Relaxed structures: Hf3Ti4TaN8

One point defect at a time was put into Hf3Ti4TaN8: Ti vacancy (site 1 of 2); Ti vacancy (site 2 of 2); Ti-on-Hf antisite. The perfect cell has 32 atoms. Its lattice was held, and the atoms relaxed.

Hf3Ti4TaN8 (R-3m), relaxed in r2SCAN:
{"group": "R-3m", "cell": {"a": 6.202, "c": 15.078}, "sites": [["Hf", "9d", 0, 0.5, 0.5], ["N", "6c", 0, 0, 0.2528], ["N", "18h", 0.0027, 0.5014, 0.2526], ["Ta", "3b", 0, 0, 0.5], ["Ti", "3a", 0, 0, 0], ["Ti", "9e", 0, 0.5, 0]]}

Hf3Ti4TaN8 (R-3m), relaxed in PBEsol:
{"group": "R-3m", "cell": {"a": 6.16, "c": 14.994}, "sites": [["Hf", "9d", 0, 0.5, 0.5], ["N", "6c", 0, 0, 0.2536], ["N", "18h", 0.0031, 0.5016, 0.2532], ["Ta", "3b", 0, 0, 0.5], ["Ti", "3a", 0, 0, 0], ["Ti", "9e", 0, 0.5, 0]]}

A neutral Ti vacancy (site 1 of 2) in Hf3Ti4TaN8 (R-3m), 32-atom cell, relaxed in r2SCAN:
{"group": "R-3m", "cell": {"a": 6.202, "c": 30.156}, "sites": [["Hf", "18h", 0.0052, 0.5026, 0.7475], ["N", "6c", 0, 0, 0.1258], ["N", "6c", 0, 0, 0.3732], ["N", "18h", 0.0054, 0.5027, 0.1259], ["N", "18h", 0.0207, 0.5104, 0.3758], ["Ta", "6c", 0, 0, 0.2447], ["Ti", "3b", 0, 0, 0.5], ["Ti", "9d", 0, 0.5, 0.5], ["Ti", "9e", 0, 0.5, 0]]}

A neutral Ti vacancy (site 1 of 2) in Hf3Ti4TaN8 (R-3m), 32-atom cell, relaxed in PBEsol:
{"group": "R-3m", "cell": {"a": 6.16, "c": 29.988}, "sites": [["Hf", "18h", 0.0047, 0.5023, 0.7478], ["N", "6c", 0, 0, 0.1263], ["N", "6c", 0, 0, 0.3728], ["N", "18h", 0.004, 0.502, 0.1263], ["N", "18h", 0.0194, 0.5097, 0.3752], ["Ta", "6c", 0, 0, 0.2456], ["Ti", "3b", 0, 0, 0.5], ["Ti", "9d", 0, 0.5, 0.5], ["Ti", "9e", 0, 0.5, 0]]}

A neutral Ti vacancy (site 2 of 2) in Hf3Ti4TaN8 (R-3m), 32-atom cell, relaxed in r2SCAN:
{"group": "C2/m", "cell": {"a": 10.742, "b": 6.202, "c": 10.671, "beta": 109.61}, "sites": [["Hf", "4i", 0.2466, 0, 0.2399], ["Hf", "8j", 0.0007, 0.245, 0.2569], ["N", "4i", 0.1227, 0.5, 0.878], ["N", "4i", 0.1273, 0, 0.8781], ["N", "4i", 0.1281, 0.5, 0.3792], ["N", "4i", 0.1329, 0, 0.3751], ["N", "8j", 0.1235, 0.2579, 0.1229], ["N", "8j", 0.13, 0.256, 0.6252], ["Ta", "4i", 0.2437, 0, 0.7425], ["Ti", "2a", 0, 0, 0], ["Ti", "2b", 0, 0.5, 0], ["Ti", "2d", 0, 0.5, 0.5], ["Ti", "4e", 0.25, 0.25, 0], ["Ti", "4f", 0.25, 0.25, 0.5]]}

A neutral Ti vacancy (site 2 of 2) in Hf3Ti4TaN8 (R-3m), 32-atom cell, relaxed in PBEsol:
{"group": "C2/m", "cell": {"a": 10.67, "b": 6.16, "c": 10.61, "beta": 109.59}, "sites": [["Hf", "4i", 0.2471, 0, 0.241], ["Hf", "8j", 0.0007, 0.2455, 0.2563], ["N", "4i", 0.1235, 0.5, 0.8792], ["N", "4i", 0.1278, 0, 0.8789], ["N", "4i", 0.1286, 0.5, 0.3803], ["N", "4i", 0.1329, 0, 0.3768], ["N", "8j", 0.1233, 0.257, 0.1217], ["N", "8j", 0.1291, 0.2547, 0.6237], ["Ta", "4i", 0.2445, 0, 0.7433], ["Ti", "2a", 0, 0, 0], ["Ti", "2b", 0, 0.5, 0], ["Ti", "2d", 0, 0.5, 0.5], ["Ti", "4e", 0.25, 0.25, 0], ["Ti", "4f", 0.25, 0.25, 0.5]]}

A neutral Ti-on-Hf antisite in Hf3Ti4TaN8 (R-3m), 32-atom cell, relaxed in r2SCAN:
{"group": "C2/m", "cell": {"a": 10.742, "b": 6.202, "c": 10.671, "beta": 109.61}, "sites": [["Hf", "2d", 0, 0.5, 0.5], ["Hf", "4e", 0.25, 0.25, 0], ["Hf", "4f", 0.25, 0.25, 0.5], ["N", "4i", 0.1221, 0, 0.3719], ["N", "4i", 0.1225, 0, 0.8734], ["N", "4i", 0.1226, 0.5, 0.871], ["N", "4i", 0.1233, 0.5, 0.3697], ["N", "8j", 0.1233, 0.2513, 0.1256], ["N", "8j", 0.1262, 0.2499, 0.6303], ["Ta", "2b", 0, 0.5, 0], ["Ta", "2c", 0, 0, 0.5], ["Ti", "2a", 0, 0, 0], ["Ti", "4i", 0.241, 0, 0.2454], ["Ti", "4i", 0.2468, 0, 0.7465], ["Ti", "8j", 0.0009, 0.2447, 0.2469]]}

A neutral Ti-on-Hf antisite in Hf3Ti4TaN8 (R-3m), 32-atom cell, relaxed in PBEsol:
{"group": "C2/m", "cell": {"a": 10.67, "b": 6.16, "c": 10.61, "beta": 109.59}, "sites": [["Hf", "2d", 0, 0.5, 0.5], ["Hf", "4e", 0.25, 0.25, 0], ["Hf", "4f", 0.25, 0.25, 0.5], ["N", "4i", 0.1216, 0, 0.8726], ["N", "4i", 0.1216, 0, 0.3706], ["N", "4i", 0.122, 0.5, 0.87], ["N", "4i", 0.1229, 0.5, 0.3684], ["N", "8j", 0.1232, 0.2498, 0.1262], ["N", "8j", 0.1263, 0.2488, 0.6312], ["Ta", "2b", 0, 0.5, 0], ["Ta", "2c", 0, 0, 0.5], ["Ti", "2a", 0, 0, 0], ["Ti", "4i", 0.2432, 0, 0.2463], ["Ti", "4i", 0.2483, 0, 0.7481], ["Ti", "8j", 0.0007, 0.2457, 0.2472]]}
